Relaxed structures: TlInCl3

Biaxial strain was applied to TlInCl3 in the (0001) plane. Positive strain is tensile. Indices refer to the conventional cell of the ordered crystal (R3). The atoms and the rest of the lattice relaxed, so that the only stress is the imposed one.

TlInCl3 (R3), -0.75% biaxial strain in the (0001) plane, relaxed in PBEsol:
{"group": "R3", "cell": {"a": 7.495, "c": 19.188}, "sites": [["Cl", "9b", 0.0256, 0.4246, 0.4451], ["Cl", "9b", 0.0948, 0.7206, 0.2915], ["In", "3a", 0, 0, 0.2119], ["In", "3a", 0, 0, 0.7064], ["Tl", "3a", 0, 0, 0.0017], ["Tl", "3a", 0, 0, 0.4959]]}

TlInCl3 (R3), +0.75% biaxial strain in the (0001) plane, relaxed in PBEsol:
{"group": "R3", "cell": {"a": 7.608, "c": 18.621}, "sites": [["Cl", "9b", 0.0466, 0.6199, 0.0432], ["Cl", "9b", 0.093, 0.3624, 0.886], ["In", "3a", 0, 0, 0.2928], ["In", "3a", 0, 0, 0.7865], ["Tl", "3a", 0, 0, 0.5082], ["Tl", "3a", 0, 0, 0.999]]}

TlInCl3 (R3), +1.5% biaxial strain in the (0001) plane, relaxed in PBEsol:
{"group": "R3", "cell": {"a": 7.664, "c": 18.313}, "sites": [["Cl", "9b", 0.0435, 0.7594, 0.3773], ["Cl", "9b", 0.0937, 0.3642, 0.8847], ["In", "3a", 0, 0, 0.2923], ["In", "3a", 0, 0, 0.7858], ["Tl", "3a", 0, 0, 0.5105], ["Tl", "3a", 0, 0, 0.9999]]}

TlInCl3 (R3), +1.5% biaxial strain in the (0001) plane, other dimensions held, relaxed in PBEsol:
{"group": "R3", "cell": {"a": 7.664, "c": 18.915}, "sites": [["Cl", "9b", 0.047, 0.7616, 0.3764], ["Cl", "9b", 0.0939, 0.3633, 0.8879], ["In", "3a", 0, 0, 0.2933], ["In", "3a", 0, 0, 0.7861], ["Tl", "3a", 0, 0, 0.5052], ["Tl", "3a", 0, 0, 0.9968]]}
